Monoclinic Cu3RuF7 from first principles

Cu3RuF7 was built from Ag3MnF7 (Cm) by replacing Mn by Ti, then replacing Ti by Ru, then replacing Ag by Cu.

How was it computed?
The geometry is from PBEsol (our DFT code, 420 eV cutoff) under symmetry constraints. Single-point runs followed with r2SCAN (VASP). Values from the machine-learned potential SevenNet-l3i5 follow a separate relaxation.

Computing times, on virtual CPUs of a shared AMD EPYC server
Method | k-points | One run
PBEsol (our DFT code) | 6×6×6 | 2.3 min on 1 CPU
r2SCAN (VASP) | 6×6×6 | not given
TASK (VASP) | 6×6×6 | not given
HSE06 (our DFT code) | 6×6×6 | 4.6 min on 8 CPUs
SevenNet-l3i5 | n/a | under 1 s on 1 CPU
One run is the wall time to compute the 11-atom cell from scratch, at fixed geometry with those k-points, plus any analysis of its bands, orbitals and charges, which differs between methods.

An atom moved by 0.8 Å as the cell relaxed, so its bonds may not be those that it was built with. The cell's proportions changed by 33% as it relaxed. The relaxed crystal lies within 0.1 Å of the higher symmetry Imm2. In a test of crystals so near a higher symmetry, about one in twenty had stopped over 1 meV per atom short of its minimum. PBEsol often misses the gap of magnetic compounds like this one. Bulk Cu3RuF7 was computed with parallel spins. At its relaxed geometry under PBEsol, the lower of two antiparallel starts ends about 40 meV per magnetic atom higher, and no other order was tried.

Where are the atoms?
Monoclinic, Cm (No. 8), with a = 9.361 Å, b = 6.370 Å, c = 6.590 Å, β = 134.5°
F 2a (0.496, 0, 0.289), 2a (0.489, 0, 0.682), 2a (0.994, 0, 0.333), 4b (0.302, 0.245, 0.805), 4b (0.183, 0.255, 0.180)
Ru 2a (0.492, 0, 0.990)
Cu 2a (0.992, 0, 0.008), 4b (0.492, 0.256, 0.505)

What does the calculation predict?
Property | PBEsol | SevenNet-l3i5 | r2SCAN
Formation energy (eV/atom) | −1.263 | −1.402 | n/a
Spin moment per atom (μB) | 0.18 | n/a | 0.18
Volume per atom (Å³) | 12.73 | 12.93 | n/a
Bulk modulus (GPa) | 52 | 18 | n/a

It has no band gap in PBEsol, and the states at the Fermi level are mainly Cu d and Ru d. PBEsol+DMFT in the program w2dynamics has no result, as its self-consistent loop didn't settle.

What is known of its stability?
At 0 K, PBEsol finds no imaginary vibration at the zone centre.